Relaxed structures: Ge2STe

Films of Ge2STe with (010) faces were cut to different thicknesses. Each has the bulk's composition, and bare surfaces. Indices refer to the conventional cell of the ordered crystal (Cm). On the hexagonal axes of the simpler crystal in which S and Te aren't told apart, (010) is of the type {11-20}. The in-plane lattice was held at the bulk's, and all atoms relaxed.

The (010) surface of Ge2STe (Cm), 8.1 Å film, relaxed in PBE (GPAW):
16
Lattice="6.8907 0.0015 0 -2.4042 7.0727 0 0 0 19.0507" pbc="T T F"
Te 1.246 1.591 6.332
Ge 3.502 0.037 6.648
Ge 5.355 3.52 6.619
S 3.467 4.979 6.723
Ge 6.743 0.07 8.175
S 4.675 1.557 8.166
Ge 2.291 3.483 8.225
Te -0.023 5.097 8.41
Te 1.179 1.56 10.64
Ge 1.088 7.019 10.825
Ge 5.541 3.606 10.875
S 3.473 5.093 10.884
S 4.669 1.443 12.327
Ge 2.299 3.574 12.403
Ge 4.153 7.056 12.431
Te 0.044 5.128 12.719

The (010) surface of Ge2STe (Cm), 16.1 Å film, relaxed in PBE (GPAW):
32
Lattice="6.8907 0.0015 0 -2.4042 7.0727 0 0 0 27.1183" pbc="T T F"
Te 1.232 1.558 6.271
Ge 5.3 3.48 6.521
Ge 3.504 0.069 6.62
S 3.406 4.857 6.605
S 4.649 1.577 8.142
Ge 6.786 0.076 8.192
Ge 2.288 3.435 8.163
Te -0.063 5.086 8.343
Te 1.11 1.501 10.505
Ge 5.522 3.752 10.585
Ge 3.481 0.057 10.736
S 3.512 5.125 10.697
Ge 2.457 3.68 12.439
Ge 4.267 7.016 12.377
S 4.604 1.343 12.522
Te 0.049 5.129 12.524
Te 1.251 1.593 14.595
S 3.402 4.879 14.597
Ge 3.659 0.144 14.679
Ge 5.469 3.479 14.742
S 4.714 1.589 16.421
Ge 2.279 3.593 16.382
Ge 6.724 0.216 16.534
Te -0.092 5.038 16.613
Te 1.139 1.55 18.776
Ge 5.584 3.612 18.927
S 3.447 5.113 18.976
Ge 1.086 6.972 18.956
S 4.608 1.321 20.513
Ge 2.302 3.605 20.498
Ge 4.098 7.017 20.597
Te 0.03 5.094 20.847
